Monoclinic Ba3WO6 from first principles

The starting structure is a calculated one from the Alexandria database (agm003570924).

How was it computed?
Our DFT code relaxed the cell in HSE06, with our DFT code's soft PAW datasets, plane waves to 420 eV, Gaussian smearing of 0.02 eV. A copy was also relaxed with the machine-learned potential PET-OMat-S and PBEsol (our DFT code).

Computing times, on virtual CPUs of a shared Intel Xeon server
Method | k-points | One run
HSE06 (our DFT code) | 4×3×2 | 3.5 min on 2 CPUs
PBEsol (our DFT code) | 4×3×2 | 1.7 min on 1 CPU
r2SCAN (our DFT code) | 4×3×2 | 2.5 min on 1 CPU
LAK (VASP) | 4×3×2 | not given
TASK (VASP) | 4×3×2 | not given
r2SCAN50 (VASP) | 2×2×1 | not given
PET-OMat-S | n/a | under 1 s on 1 CPU
One run is the wall time to compute the 20-atom cell from scratch, at fixed geometry with those k-points, plus any analysis of its bands, orbitals and charges, which differs between methods.

What does the calculation predict?
Formation energy (eV/atom): HSE06 gives −2.709, PBEsol gives −2.756
Bulk modulus (GPa): PET-OMat-S gives 93, PBEsol gives 105
Shear modulus (GPa): PET-OMat-S gives 32, PBEsol gives 32

What is known of its stability?
At 0 K, PBEsol finds no imaginary vibration at the zone centre, though PET-OMat-S finds a vibration that is very soft or unstable.

Where are the atoms?
The crystal is monoclinic (P21/c). Its primitive cell in POSCAR format:
Ba3WO6
1.0
6.1251 0 0.0036
0 6.2935 0
-6.0297 0 8.7438
O Ba W
12 6 2
Direct
0.2011 0.5406 0.7918
0.7989 0.4594 0.2082
0.7989 0.0406 0.7082
0.2011 0.9594 0.2918
0.2884 0.1742 0.5404
0.7116 0.8258 0.4596
0.7116 0.6742 0.9596
0.2884 0.3258 0.0404
0.3923 0.7521 0.5595
0.6077 0.2479 0.4405
0.6077 0.2521 0.9405
0.3923 0.7479 0.0595
0 0.5 0.5
0 0 0
0.2585 0.5395 0.2471
0.7415 0.4605 0.7529
0.7415 0.0395 0.2529
0.2585 0.9605 0.7471
0.5 0.5 0
0.5 0 0.5

W has 6 O at 1.92 to 1.93 Å.